Monoclinic LuInCl6 from first principles

LuInCl6 was built from YInCl6 (C2) by rearranging the Y and In atoms into a pattern of space group C2/c, then replacing Y by Lu.

How was it computed?
Structure relaxed by rev-vdW-DF2 in the program VASP. Also run on that structure: the hybrid HSE06+D3(BJ) (VASP).

Computing times, on virtual CPUs of a shared Intel Xeon server
Method | k-points | One run
rev-vdW-DF2 (VASP) | 4×3×3 | 3.4 min on 8 CPUs
r2SCAN+D3(BJ) (VASP) | 4×3×3 | 5.4 min on 4 CPUs
v2-sregTM (VASP) | 4×3×3 | 4.4 min on 4 CPUs
Hartree-Fock (VASP) | 2×2×2 | 5 min on 16 CPUs
HSE06+D3(BJ) (VASP) | 2×2×2 | 4.3 min on 16 CPUs
One run is the wall time to compute the 16-atom cell from scratch, at fixed geometry with those k-points, plus any analysis of its bands, orbitals and charges, which differs between methods.

Where are the atoms?
The crystal is monoclinic (C2/c). Its primitive cell in POSCAR format:
LuInCl6
1.0
-6.5385 0 -0.0199
1.083 -5.657 5.9325
1.083 5.657 5.9325
Cl Lu In
12 2 2
Direct
0.8965 0.948 0.3016
0.3965 0.4603 0.7893
0.6035 0.2107 0.5397
0.1035 0.6984 0.052
0.6354 0.5354 0.2241
0.1335 0.0282 0.7251
0.8665 0.2749 0.9718
0.3646 0.7759 0.4646
0.3665 0.1306 0.1162
0.8646 0.6234 0.6172
0.1354 0.3828 0.3766
0.6335 0.8838 0.8694
0 0.9922 0.0078
0.5 0.1665 0.8335
0.5 0.4991 0.5009
0 0.6596 0.3404

What does the calculation predict?
Band gap (eV): rev-vdW-DF2 gives 3.48, HSE06+D3(BJ) gives 5.02
Formation energy (eV/atom): rev-vdW-DF2 gives −1.824
Volume per atom (Å³): rev-vdW-DF2 gives 27.41

In rev-vdW-DF2 the gap is direct; the valence edge is mainly Cl p; the conduction edge is mainly In s and Cl p. Hartree-Fock typically makes a semiconductor's gap 5.9 eV too wide. Hartree-Fock in the program VASP disagrees on the band gap, giving 12.54 eV.

What is known of its stability?
At 0 K, the machine-learned potential MACE-MPA-0+D3(BJ) finds no imaginary vibration in a supercell of 32 atoms.